Relaxed structures: W3MoS2Te6

One point defect at a time was put into W3MoS2Te6: S-on-Mo antisite; S-on-W antisite (site 2 of 3). The perfect cell has 48 atoms. Its lattice was held, and the atoms relaxed.

A neutral S-on-Mo antisite in W3MoS2Te6 (Pmm2), 48-atom cell, relaxed in r2SCAN+rVV10:
48
Lattice="6.8775 0 5.962 -6.8775 0 5.962 0 -13.972 0" pbc="T T T"
Te -0.013 -8.835 1.956
Te -0.013 -5.14 1.956
W -0.048 -0.002 1.964
Te 3.4 -12.204 3.86
W -3.456 -6.988 3.938
W -0.007 -6.988 3.939
W 3.422 -6.988 3.93
Te 3.4 -1.772 3.86
Te -0.006 -12.154 3.988
Te -3.447 -12.148 4.011
Te -3.447 -1.828 4.011
Te -0.006 -1.822 3.988
Te -1.732 -8.812 4.95
Te 1.711 -8.824 4.946
Te 5.14 -8.82 4.946
Te -1.732 -5.163 4.95
Te 1.711 -5.152 4.946
Te 5.14 -5.156 4.946
Te -5.175 -8.816 4.95
Te -5.175 -5.159 4.95
Mo -5.151 -0.002 5.031
Mo 1.711 -0.002 5.016
Mo -1.738 -0.002 5.064
S 6.03 -0.002 5.467
S 1.779 -12.465 6.912
W -5.167 -6.988 6.944
W -1.738 -6.988 6.945
W 1.709 -6.988 6.938
W 5.143 -6.988 6.94
S 1.779 -1.511 6.912
S -5.227 -12.457 6.953
S -1.739 -12.473 6.951
S -5.227 -1.518 6.953
S -1.739 -1.503 6.951
S 5.066 -12.428 7.162
S 5.066 -1.547 7.162
W 0.053 -0.002 7.725
W -3.504 -0.002 7.773
Te -3.452 -8.845 7.918
Te -0.012 -8.834 7.919
Te 3.426 -8.837 7.919
Te -3.452 -5.131 7.918
Te -0.012 -5.141 7.919
Te 3.426 -5.139 7.919
W 3.413 -0.002 7.935
Te 0.022 -12.19 9.768
Te 0.022 -1.786 9.768
W -0.016 -6.988 9.901

A neutral S-on-Mo antisite in W3MoS2Te6 (Pmm2), 48-atom cell, relaxed in rVV10:
48
Lattice="6.9858 0 6.0564 -6.9858 0 6.0564 0 -13.9989 0" pbc="T T T"
Te -0.018 -8.885 1.982
Te -0.018 -5.118 1.982
W -0.056 -0.002 1.997
Te 3.463 -12.206 3.923
Te 3.463 -1.797 3.923
W -3.515 -7.001 3.991
W -0.009 -7.001 3.994
W 3.472 -7.001 3.981
Te -0.002 -12.155 4.056
Te -3.5 -12.146 4.085
Te -3.5 -1.856 4.085
Te -0.002 -1.848 4.056
Te -5.261 -8.858 5.028
Te -1.763 -8.852 5.027
Te 1.736 -8.867 5.022
Te 5.217 -8.863 5.023
Te -1.763 -5.15 5.027
Te -5.261 -5.145 5.028
Te 1.736 -5.136 5.022
Te 5.217 -5.14 5.023
Mo -5.231 -0.002 5.109
Mo 1.748 -0.002 5.097
Mo -1.763 -0.002 5.152
S 6.157 -0.002 5.553
S 1.812 -12.472 7.023
W 1.734 -7.001 7.049
S 1.812 -1.531 7.023
S -5.308 -12.467 7.068
S -1.765 -12.476 7.059
W -5.25 -7.001 7.058
W -1.774 -7.001 7.059
W 5.218 -7.001 7.052
S -5.308 -1.536 7.068
S -1.765 -1.527 7.059
S 5.141 -12.423 7.304
S 5.141 -1.58 7.304
W 0.052 -0.002 7.838
W -3.553 -0.002 7.892
Te -3.511 -8.899 8.039
Te -0.017 -8.883 8.039
Te 3.475 -8.889 8.04
Te -3.511 -5.104 8.039
Te -0.017 -5.12 8.039
Te 3.475 -5.114 8.04
W 3.47 -0.002 8.067
Te 0.031 -12.18 9.91
Te 0.031 -1.823 9.91
W -0.021 -7.001 10.051

A neutral S-on-W antisite (site 2 of 3) in W3MoS2Te6 (Pmm2), 48-atom cell, relaxed in r2SCAN+rVV10:
{"group": "Amm2", "cell": {"a": 13.972, "b": 13.755, "c": 11.924}, "sites": [["Mo", "4d", 0, 0.1214, 0.935], ["Mo", "4d", 0, 0.1316, 0.4232], ["S", "2a", 0, 0, 0.5789], ["S", "8f", 0.1089, 0.139, 0.5822], ["S", "8f", 0.1098, 0.1211, 0.0912], ["Te", "4c", 0.1291, 0, 0.8431], ["Te", "4c", 0.1294, 0, 0.3357], ["Te", "4c", 0.3675, 0, 0.6671], ["Te", "4c", 0.3677, 0, 0.1667], ["Te", "8f", 0.1275, 0.2435, 0.8326], ["Te", "8f", 0.3678, 0.25, 0.6666], ["Te", "8f", 0.3688, 0.125, 0.9177], ["Te", "8f", 0.369, 0.1251, 0.4176], ["W", "2a", 0, 0, 0.1638], ["W", "2b", 0.5, 0, 0.3329], ["W", "2b", 0.5, 0, 0.8334], ["W", "4d", 0, 0.244, 0.1566], ["W", "4e", 0.5, 0.1248, 0.5848], ["W", "4e", 0.5, 0.1249, 0.0845], ["W", "4e", 0.5, 0.2498, 0.833]]}

A neutral S-on-W antisite (site 2 of 3) in W3MoS2Te6 (Pmm2), 48-atom cell, relaxed in rVV10:
{"group": "Amm2", "cell": {"a": 13.999, "b": 13.972, "c": 12.113}, "sites": [["Mo", "4d", 0, 0.1206, 0.9352], ["Mo", "4d", 0, 0.133, 0.4242], ["S", "2a", 0, 0, 0.5739], ["S", "8f", 0.1113, 0.1202, 0.0911], ["S", "8f", 0.1113, 0.1421, 0.5817], ["Te", "4c", 0.1306, 0, 0.3367], ["Te", "4c", 0.1308, 0, 0.8417], ["Te", "4c", 0.3651, 0, 0.6673], ["Te", "4c", 0.3654, 0, 0.1671], ["Te", "8f", 0.1291, 0.2431, 0.8324], ["Te", "8f", 0.3656, 0.25, 0.1668], ["Te", "8f", 0.3669, 0.1249, 0.9181], ["Te", "8f", 0.3671, 0.1252, 0.4181], ["W", "2a", 0, 0, 0.1637], ["W", "2b", 0.5, 0, 0.333], ["W", "2b", 0.5, 0, 0.8334], ["W", "4d", 0, 0.243, 0.1556], ["W", "4e", 0.5, 0.1248, 0.5854], ["W", "4e", 0.5, 0.1249, 0.0852], ["W", "4e", 0.5, 0.2499, 0.8331]]}
